Relaxed structures: In8P3As5

In In8P3As5, every In atom was replaced by Al or Ga. Each began in the structure of In8P3As5, and the atoms and the lattice relaxed within its symmetry.

Ga8P3As5 (R3m), relaxed in PBEsol (VASP):
{"group": "R3m", "cell": {"a": 3.943, "c": 77.263}, "sites": [["As", "3a", 0, 0, 0.0006], ["As", "3a", 0, 0, 0.2488], ["As", "3a", 0, 0, 0.3765], ["As", "3a", 0, 0, 0.4994], ["As", "3a", 0, 0, 0.6247], ["Ga", "3a", 0, 0, 0.0942], ["Ga", "3a", 0, 0, 0.217], ["Ga", "3a", 0, 0, 0.3448], ["Ga", "3a", 0, 0, 0.4677], ["Ga", "3a", 0, 0, 0.593], ["Ga", "3a", 0, 0, 0.7207], ["Ga", "3a", 0, 0, 0.8436], ["Ga", "3a", 0, 0, 0.9689], ["P", "3a", 0, 0, 0.1247], ["P", "3a", 0, 0, 0.7512], ["P", "3a", 0, 0, 0.8741]]}

Ga8P3As5 (R3m), held on the lattice of In8P3As5, relaxed in PBEsol (VASP):
{"group": "R3m", "cell": {"a": 4.252, "c": 83.247}, "sites": [["As", "3a", 0, 0, 0.3752], ["As", "3a", 0, 0, 0.5006], ["As", "3a", 0, 0, 0.6233], ["As", "3a", 0, 0, 0.7512], ["As", "3a", 0, 0, 0.9992], ["Ga", "3a", 0, 0, 0.0311], ["Ga", "3a", 0, 0, 0.1565], ["Ga", "3a", 0, 0, 0.2791], ["Ga", "3a", 0, 0, 0.4071], ["Ga", "3a", 0, 0, 0.5323], ["Ga", "3a", 0, 0, 0.6551], ["Ga", "3a", 0, 0, 0.7831], ["Ga", "3a", 0, 0, 0.9057], ["P", "3a", 0, 0, 0.1262], ["P", "3a", 0, 0, 0.2489], ["P", "3a", 0, 0, 0.8755]]}
